Relaxed structures: WTi4C5

The amount of Nb in WTi4C5 was varied, by putting it in place of one Ti atom (site 2 of 2) in cells of 30 and 10 atoms. In each cell the atoms and the lattice relaxed.

Nb substituting for Ti (site 2 of 2) in WTi4C5 (R-3m), 8.33% Nb, relaxed in PBE (VASP):
30
Lattice="0.0002 5.321 0 4.6083 -2.6603 0 -1.536 -0.8868 -12.6022" pbc="T T T"
C -1.524 -0.88 -12.585
C 1.536 -0.901 -12.588
C -0.012 1.781 -12.588
Ti -0.003 -0.002 -11.336
Ti 3.075 -0.001 -11.337
Ti 1.537 2.664 -11.337
C 3.072 -1.771 -10.073
C 1.534 0.886 -10.072
C 0.002 3.546 -10.073
Ti 1.536 -0.886 -8.855
Ti 0 1.773 -8.855
Ti 3.072 1.773 -8.831
C -0.002 -0.001 -7.565
C 3.073 0.002 -7.566
C 1.538 2.66 -7.566
W 3.073 -1.744 -6.304
W 1.511 0.872 -6.304
W 0.026 3.533 -6.304
C 3.073 1.774 -5.063
C 1.536 -0.887 -5.037
C 0 1.774 -5.037
Ti 0.009 0.005 -3.772
Ti 3.072 -0.01 -3.772
Ti 1.527 2.666 -3.772
C 3.072 -1.76 -2.535
C 1.524 0.88 -2.535
C 0.012 3.541 -2.535
Nb 3.072 1.773 -1.252
Ti 1.537 -0.887 -1.245
Ti 0 1.774 -1.245

Nb substituting for Ti (site 2 of 2) in WTi4C5 (R-3m), 8.33% Nb, relaxed in r2SCAN (VASP):
30
Lattice="-0.0001 5.3174 -0.0001 4.605 -2.6588 -0.0001 -1.5345 -0.886 -12.5894" pbc="T T T"
C -1.523 -0.879 -12.571
C 1.535 -0.9 -12.576
C -0.012 1.78 -12.576
Ti -0.004 -0.002 -11.323
Ti 3.074 0 -11.324
Ti 1.537 2.662 -11.324
C 3.071 -1.767 -10.061
C 1.531 0.884 -10.06
C 0.005 3.543 -10.061
Ti 1.536 -0.886 -8.85
Ti 0.001 1.773 -8.85
Ti 3.07 1.772 -8.802
C -0.001 0 -7.553
C 3.071 0.001 -7.555
C 1.536 2.659 -7.555
W 3.069 -1.719 -6.296
W 1.493 0.862 -6.296
W 0.045 3.517 -6.296
C 3.07 1.773 -5.07
C 1.535 -0.886 -5.031
C 0 1.773 -5.031
Ti 0.01 0.006 -3.773
Ti 3.07 -0.012 -3.773
Ti 1.524 2.665 -3.773
C 3.07 -1.759 -2.534
C 1.523 0.88 -2.534
C 0.011 3.538 -2.534
Nb 3.068 1.772 -1.255
Ti 1.536 -0.887 -1.244
Ti 0 1.774 -1.244

Nb substituting for Ti (site 2 of 2) in WTi4C5 (R-3m), 25% Nb, relaxed in PBE (VASP):
10
Lattice="1.5442 2.6746 0 -1.5442 2.6746 0 0 -1.7831 12.6446" pbc="T T T"
C 0 0 0.054
Ti 0 3.566 1.296
C 0 1.783 2.555
Ti 0 0 3.783
C 0 3.566 5.053
W 0 1.783 6.31
C 0 0 7.567
Ti 0 3.566 8.825
C 0 1.783 10.067
Nb 0 0 11.391

Nb substituting for Ti (site 2 of 2) in WTi4C5 (R-3m), 25% Nb, relaxed in r2SCAN (VASP):
10
Lattice="1.5421 2.671 0 -1.5421 2.671 0 0 -1.7806 12.6414" pbc="T T T"
C 0 0 0.054
Ti 0 3.561 1.295
C 0 1.781 2.558
Ti 0 0 3.785
C 0 3.561 5.055
W 0 1.781 6.308
C 0 0 7.561
Ti 0 3.561 8.821
C 0 1.781 10.061
Nb 0 0 11.388
